Computed properties of Hf4ZnCu (P4/mmm)

This crystal was derived from Hf4PdCu (P4/mmm) by replacing Pd by Zn.

How was it computed?
Structure relaxed by r2SCAN in our DFT code. Relaxed separately: the hybrid HSE06 (our DFT code).

Computing times, on virtual CPUs of a shared AMD EPYC server
Method | k-points | One run
r2SCAN (our DFT code) | 13×13×4 | 60 s on 1 CPU
LAK (VASP) | 13×13×4 | not given
TM (VASP) | 13×13×4 | not given
HSE06 (our DFT code) | 11×11×3 | 57 s on 8 CPUs
One run is the wall time to compute the 6-atom cell from scratch, at fixed geometry with those k-points, plus any analysis of its bands, orbitals and charges, which differs between methods.

The plasma energy is the unscreened one, from the bands' slopes on the Fermi surface, which was sampled on a fine grid of its own, and not on the k-mesh. It is not the plasmon's energy, which is shifted by transitions between bands. Among metals that have been measured, Drude fits to optical data mostly come within 10% of such values for simple and noble metals. They are up to about 40% lower for transition metals and their compounds, and lower still for strongly correlated ones. The mean over directions is a root mean square, and can be far from the value in any one direction: here the values in the basal plane and along c differ by a factor of up to 1.5. Spin-orbit coupling can matter with Hf: in tests on metals with 5d elements, it lowered the plasma energy by 5% typically and 17% at most. The resistivity is only the part that phonons cause in a perfect, ordered crystal, by the Boltzmann equation with harmonic phonons and no thermal expansion. In tests, half of 74 compounds measured 1.1 to 2 times r2SCAN's value, or 1.2 to 2.1 times PBEsol's, in part from their defects. A quarter measured more, carbides often several times as much, and a few about a third less than was computed. Spin-orbit coupling is left out, and can matter with Hf: in tests with Ta, W, Re, Ir and Pt, leaving it out put the resistivity 4 to 36% low. The mean over directions is the inverse of the mean conductivity, and is near a polycrystal's value. HSE06 tends to make a metal's bands too wide and its moments too large, so a GGA is often nearer to measurement.

Where are the atoms?
{"space_group": "P4/mmm (No. 123)", "abc_angstrom": [3.185, 3.185, 11.259], "angles": [90, 90, 90], "sites": [["Cu", "1d", 0.5, 0.5, 0.5], ["Zn", "1a", 0, 0, 0], ["Hf", "2g", 0, 0, 0.3466], ["Hf", "2h", 0.5, 0.5, 0.1605]]}

What does the calculation predict?
Formation energy (eV/atom): r2SCAN gives −0.174, HSE06 gives −0.162
Volume per atom (Å³): r2SCAN gives 19.03, HSE06 gives 19.47
Resistivity from phonons at 300 K (mean over directions), in μΩ cm: r2SCAN gives 42.9
Drude plasma energy (mean over directions), in eV: r2SCAN gives 3.44

It has no band gap in r2SCAN. It has none in HSE06 either.

What is known of its stability?
At 0 K, r2SCAN finds no imaginary vibration in a supercell of 192 atoms.